Relaxed structures: AlB5N6

In AlB5N6, every B atom was replaced by Ga or In. Each began in the structure of AlB5N6, and the atoms and the lattice relaxed within its symmetry.

AlIn5N6 (P-6m2), unstable to distortion according to a learned potential, relaxed in PBE+D3(BJ) (VASP):
{"group": "P-6m2", "cell": {"a": 3.516, "c": 21.213}, "sites": [["Al", "1a", 0, 0, 0], ["In", "1b", 0, 0, 0.5], ["In", "2g", 0, 0, 0.1616], ["In", "2g", 0, 0, 0.3312], ["N", "1d", "1/3", "2/3", 0.5], ["N", "1e", "2/3", "1/3", 0], ["N", "2h", "1/3", "2/3", 0.1655], ["N", "2i", "2/3", "1/3", 0.3322]]}
